Relaxed structures: Ag2SiTe3

In Ag2SiTe3, every Si atom was replaced by Ge or Sn. Each began in the structure of Ag2SiTe3, and the atoms and the lattice relaxed within its symmetry.

Ag2SiTe3 (Cmc21), relaxed in LDA (CP2K):
{"group": "Cmc2_1", "cell": {"a": 12.958, "b": 7.538, "c": 7.131}, "sites": [["Ag", "8b", 0.1606, 0.1624, 0.4996], ["Si", "4a", 0, 0.3382, 0.0275], ["Te", "4a", 0, 0.3444, 0.6584], ["Te", "8b", 0.1604, 0.1811, 0.1198]]}

Ag2SnTe3 (Cmc21), relaxed in LDA (CP2K):
{"group": "Cmc2_1", "cell": {"a": 13.394, "b": 7.726, "c": 7.388}, "sites": [["Ag", "8b", 0.1666, 0.1638, 0.4998], ["Sn", "4a", 0, 0.3297, 0.977], ["Te", "4a", 0, 0.3233, 0.3625], ["Te", "8b", 0.1699, 0.1666, 0.8682]]}

Ag2GeTe3 (Cmc21), held on the lattice of Ag2SiTe3, relaxed in r2SCAN (our DFT code):
{"group": "Cmc2_1", "cell": {"a": 13.19, "b": 7.688, "c": 7.217}, "sites": [["Ag", "8b", 0.1615, 0.1586, 0.5016], ["Ge", "4a", 0, 0.3379, 0.0251], ["Te", "4a", 0, 0.34, 0.652], ["Te", "8b", 0.1623, 0.1813, 0.1222]]}

Ag2GeTe3 (Cmc21), held on the lattice of Ag2SiTe3, relaxed in PBEsol (our DFT code):
{"group": "Cmc2_1", "cell": {"a": 13.023, "b": 7.576, "c": 7.146}, "sites": [["Ag", "8b", 0.1622, 0.1618, 0.5012], ["Ge", "4a", 0, 0.3363, 0.0249], ["Te", "4a", 0, 0.3363, 0.6497], ["Te", "8b", 0.1642, 0.1765, 0.1238]]}
